Relaxed structures: K2Y4Cu4Se9

One point defect at a time was put into K2Y4Cu4Se9: K vacancy; Se vacancy (site 2 of 5); Cu interstitial. The perfect cell has 38 atoms. Its lattice was held, and the atoms relaxed.

A neutral K vacancy in K2Y4Cu4Se9 (C2/m), 38-atom cell, relaxed in r2SCAN:
37
Lattice="-7.1227 2.0505 -0.0036 0 8.2019 0 -1.677 -2.0505 -15.5554" pbc="T T T"
Se -1.765 2.051 -15.452
Se -1.72 6.152 -15.536
Y -6.928 2.058 -14.755
Y -6.931 6.145 -14.748
Se -5.117 -0.001 -13.928
Se -5.11 4.103 -13.932
Se -7.915 2.048 -12.093
Se -7.913 6.155 -12.08
Cu -6.598 -0.001 -11.966
K -3.37 2.052 -12.021
Cu -6.602 4.102 -11.975
K -3.383 6.151 -11.996
Se -5.201 0.001 -9.784
Se -5.203 4.1 -9.787
Y -7.133 2.049 -9.398
Y -7.128 6.153 -9.371
Se -2.04 2.05 -8.987
Se -2.044 6.152 -8.974
Cu -3.156 0.007 -8.224
Cu -3.161 4.094 -8.229
Cu -5.571 4.117 -7.305
Cu -5.565 8.186 -7.302
Se -6.702 2.048 -6.6
Se -6.692 6.154 -6.559
Y -1.608 2.059 -6.163
Y -1.627 6.143 -6.15
Se -3.549 4.095 -5.794
Se -3.542 8.207 -5.794
K -5.419 2.051 -3.6
Cu -2.215 4.112 -3.569
Cu -2.21 8.186 -3.561
Se -0.9 2.056 -3.458
Se -0.873 6.142 -3.459
Se -3.764 4.109 -1.654
Se -3.764 8.195 -1.644
Y -1.961 2.055 -0.859
Y -1.964 6.148 -0.879

A neutral K vacancy in K2Y4Cu4Se9 (C2/m), 38-atom cell, relaxed in PBEsol (doubtful: it relaxed to a cell whose proportions differ from the given one's by over 8%):
37
Lattice="-7.0385 2.0249 -0.0086 -0.0001 8.0992 0 -1.6681 -2.0248 -15.3234" pbc="T T T"
Se -1.72 6.076 -15.303
Se -1.765 2.025 -15.217
Y -6.862 2.033 -14.536
Y -6.864 6.068 -14.528
Se -5.062 0 -13.716
Se -5.055 4.051 -13.718
Se -7.851 2.022 -11.906
K -3.337 2.026 -11.871
Se -7.849 6.078 -11.89
Cu -6.529 0 -11.775
Cu -6.533 4.051 -11.784
K -3.35 6.074 -11.849
Se -5.11 0.001 -9.651
Se -5.113 4.049 -9.655
Y -7.044 2.023 -9.247
Y -7.04 6.077 -9.216
Se -2.031 2.024 -8.884
Se -2.035 6.075 -8.873
Cu -3.084 0.005 -8.068
Cu -3.089 4.044 -8.074
Cu -5.544 4.065 -7.233
Cu -5.537 8.084 -7.228
Se -6.618 2.024 -6.471
Se -6.603 6.076 -6.418
Y -1.607 2.032 -6.081
Y -1.617 6.066 -6.07
Se -3.547 4.05 -5.689
Se -3.538 8.098 -5.686
K -5.362 2.024 -3.527
Cu -2.189 4.059 -3.527
Cu -2.167 8.087 -3.515
Se -0.855 2.038 -3.416
Se -0.831 6.057 -3.417
Se -3.742 4.067 -1.654
Se -3.738 8.084 -1.646
Y -1.951 2.029 -0.865
Y -1.944 6.072 -0.879

A neutral Se vacancy (site 2 of 5) in K2Y4Cu4Se9 (C2/m), 38-atom cell, relaxed in r2SCAN (doubtful: the result may have an error that comes from the set-up or the analysis):
37
Lattice="-7.1227 2.0505 -0.0036 0 8.2019 0 -1.677 -2.0505 -15.5554" pbc="T T T"
Se -1.71 2.029 -15.517
Se -1.706 6.139 -15.522
Y -6.913 2.03 -14.671
Y -6.919 6.136 -14.677
Se -5.105 -0.027 -13.897
Se -5.097 4.093 -13.888
Se -7.917 2.031 -12.054
Se -7.994 6.125 -12.071
K -3.4 2.003 -11.928
Cu -6.594 4.104 -11.943
K -3.376 6.169 -11.904
Cu -6.64 8.156 -11.916
Se -5.15 4.144 -9.766
Se -5.26 8.082 -9.782
Y -7.049 2.065 -9.388
Y -7.213 6.032 -9.397
Se -2.045 1.856 -8.962
Cu -3.248 5.378 -8.459
Cu -2.913 -0.451 -8.395
Cu -5.475 4.132 -7.309
Cu -5.563 8.15 -7.35
Se -6.689 2.034 -6.606
Se -6.787 6.133 -6.629
Y -1.68 2.012 -6.185
Y -1.615 6.163 -6.12
Se -3.524 4.12 -5.813
Se -3.567 8.167 -5.781
K -5.412 2.05 -3.612
Cu -2.266 4.106 -3.594
K -5.412 6.126 -3.645
Cu -2.25 8.179 -3.585
Se -0.918 2.043 -3.465
Se -0.885 6.138 -3.424
Se -3.755 4.09 -1.609
Se -3.758 8.181 -1.615
Y -1.934 2.033 -0.86
Y -1.936 6.136 -0.84

A neutral Se vacancy (site 2 of 5) in K2Y4Cu4Se9 (C2/m), 38-atom cell, relaxed in PBEsol (doubtful: it relaxed to a cell whose proportions differ from the given one's by over 8%):
37
Lattice="-7.0385 2.0249 -0.0086 -0.0001 8.0992 0 -1.6681 -2.0248 -15.3234" pbc="T T T"
Se -1.693 2.003 -15.29
Se -1.685 6.064 -15.303
Y -6.833 2.005 -14.453
Y -6.84 6.059 -14.456
Se -5.035 -0.03 -13.681
Se -5.028 4.044 -13.667
Se -7.855 2.005 -11.878
Se -7.93 6.048 -11.894
K -3.366 1.978 -11.773
Cu -6.529 4.053 -11.756
K -3.341 6.087 -11.693
Cu -6.573 8.053 -11.748
Se -5.166 7.972 -9.656
Se -5.083 4.088 -9.635
Y -6.97 2.031 -9.248
Y -7.135 5.965 -9.248
Se -2.044 1.837 -8.86
Cu -3.251 5.281 -8.255
Cu -2.91 -0.42 -8.236
Cu -5.546 8.044 -7.269
Cu -5.483 4.075 -7.219
Se -6.596 2.011 -6.486
Se -6.701 6.055 -6.498
Y -1.668 1.979 -6.119
Y -1.582 6.095 -6.032
Se -3.497 4.079 -5.777
Se -3.552 8.06 -5.702
Cu -2.236 4.063 -3.564
K -5.338 6.048 -3.583
K -5.347 2.028 -3.542
Cu -2.211 8.078 -3.539
Se -0.89 2.025 -3.433
Se -0.848 6.061 -3.374
Se -3.713 4.041 -1.605
Se -3.718 8.078 -1.608
Y -1.904 2.007 -0.855
Y -1.909 6.06 -0.825

A neutral Cu interstitial in K2Y4Cu4Se9 (C2/m), 38-atom cell, relaxed in r2SCAN:
39
Lattice="-7.1227 2.0505 -0.0036 0 8.2019 0 -1.677 -2.0505 -15.5554" pbc="T T T"
Y -6.896 6.15 -14.854
Y -6.899 2.051 -14.838
Se -5.07 -0.001 -14.01
Se -5.063 4.102 -14.007
Se -7.912 2.055 -12.18
Se -7.968 6.144 -12.229
K -3.333 6.165 -12.202
Cu -6.638 -0.025 -12.121
K -3.371 2.036 -12.128
Cu -6.625 4.122 -12.126
Se -5.243 0.002 -9.951
Se -5.208 4.102 -9.945
Y -7.161 2.081 -9.492
Y -7.269 6.118 -9.545
Se -2.112 2.034 -9.037
Se -2.042 6.165 -9.033
Cu -4.468 6.161 -8.784
Cu -3.113 0.029 -8.168
Cu -3.116 4.066 -8.196
Cu -5.531 4.15 -7.415
Cu -5.553 8.159 -7.444
Se -6.642 2.051 -6.708
Se -6.711 6.152 -6.706
Y -1.578 2.036 -6.195
Y -1.575 6.166 -6.171
Se -3.513 4.1 -5.788
Se -3.528 8.203 -5.773
K -5.361 2.055 -3.655
K -5.362 6.147 -3.66
Cu -2.115 4.1 -3.602
Cu -2.114 8.203 -3.608
Se -0.796 2.051 -3.525
Se -0.794 6.151 -3.515
Se -3.701 4.102 -1.732
Se -3.698 8.2 -1.74
Y -1.867 2.051 -0.903
Y -1.868 6.15 -0.897
Se -7.113 2.053 -0.074
Se -7.11 6.148 -0.082

A neutral Cu interstitial in K2Y4Cu4Se9 (C2/m), 38-atom cell, relaxed in PBEsol (doubtful: it relaxed to a cell whose proportions differ from the given one's by over 8%):
39
Lattice="-7.0385 2.0249 -0.0086 -0.0001 8.0992 0 -1.6681 -2.0248 -15.3234" pbc="T T T"
Y -6.827 2.025 -14.613
Y -6.822 6.073 -14.63
Se -5.011 -0.002 -13.791
Se -5.004 4.051 -13.788
Se -7.848 2.028 -11.995
K -3.33 2.009 -11.981
Se -7.91 6.068 -12.049
K -3.308 6.089 -12.024
Cu -6.574 -0.028 -11.929
Cu -6.56 4.074 -11.933
Se -5.155 0.01 -9.824
Se -5.12 4.042 -9.82
Y -7.175 6.038 -9.394
Y -7.07 2.058 -9.337
Se -2.109 2.01 -8.939
Se -2.026 6.088 -8.938
Cu -4.428 6.084 -8.61
Cu -3.044 0.023 -8.026
Cu -3.043 4.023 -8.048
Cu -5.535 8.073 -7.37
Cu -5.511 4.082 -7.346
Se -6.557 2.027 -6.574
Se -6.619 6.076 -6.579
Y -1.575 2.011 -6.12
Y -1.579 6.089 -6.1
Se -3.51 4.046 -5.686
Se -3.524 8.104 -5.671
K -5.307 2.029 -3.574
Cu -2.09 4.048 -3.566
K -5.304 6.07 -3.588
Cu -2.087 8.101 -3.572
Se -0.767 2.027 -3.481
Se -0.766 6.073 -3.474
Se -3.667 4.051 -1.72
Se -3.663 8.096 -1.73
Y -1.846 2.025 -0.899
Y -1.846 6.073 -0.893
Se -7.025 2.027 -0.086
Se -7.024 6.071 -0.088
